Computed properties of Sr4HfTiZr2O12 (P4/m)

This crystal was derived from Sr2HfZrO6 (I4/m; itself made from SrZrO3 by substitution) by rearranging the Zr and Hf atoms into a pattern of space group P4/mcc, then replacing 50% of the Hf by Ti in an ordered pattern.

PBEsol: plane-wave DFT (VASP), gave the structure
B3LYP: hybrid DFT (our DFT code), at the PBEsol geometry
PBEsol+U: local-orbital DFT (SIESTA; U = 3.5 eV on Ti 3d), relaxed for itself

Computing times, on virtual CPUs of a shared Intel Xeon (Granite Rapids) server
Method | k-points | One run
PBEsol (VASP) | 4×4×3 | not given
r2SCAN (our DFT code) | 4×4×3 | 51 s on 1 CPU
B3LYP (our DFT code) | 2×2×1 | 93 s on 1 CPU
One run is the wall time to compute the 20-atom cell from scratch, at fixed geometry with those k-points, plus any analysis of its bands, orbitals and charges, which differs between methods.

A static permittivity above about 25 can be sensitive to the pseudopotentials for Hf and Ti. Programs then differ by 10 to 40%, and two that agree can share an error.

The crystal is tetragonal (P4/m). Its primitive cell in POSCAR format:
Sr4HfTiZr2O12
1.0
0 -5.6698 0
-5.6698 0 0
0 0 -8.2004
O Sr Zr Ti Hf
12 4 2 1 1
Direct
0.1909 0.6853 0
0.7031 0.2161 0.5
0.2187 0.2969 0.5
0.6878 0.8091 0
0.3147 0.1883 0
0.7839 0.7005 0.5
0.2995 0.7813 0.5
0.8117 0.3122 0
0.0013 0.9987 0.7491
0.5013 0.4987 0.2565
0.0013 0.9987 0.2509
0.5013 0.4987 0.7435
0.5013 0.9987 0.744
0.0013 0.4987 0.256
0.0013 0.4987 0.744
0.5013 0.9987 0.256
0.0013 0.9987 0
0.0013 0.9987 0.5
0.5013 0.4987 0.5
0.5013 0.4987 0

At 0 K, PBEsol finds it unstable, with imaginary vibration at the zone centre (down to 69i cm⁻¹).

Property | Method and value
Band gap (eV) | PBEsol gives 2.77, B3LYP gives 4.55, PBEsol+U gives 3.05
Formation energy (eV/atom) | PBEsol gives −3.389
Volume per atom (Å³) | PBEsol gives 13.18, PBEsol+U gives 13.27
Mean static permittivity | PBEsol gives 89.5

In PBEsol the valence edge is mainly O p; the conduction edge is mainly Ti d and Zr d.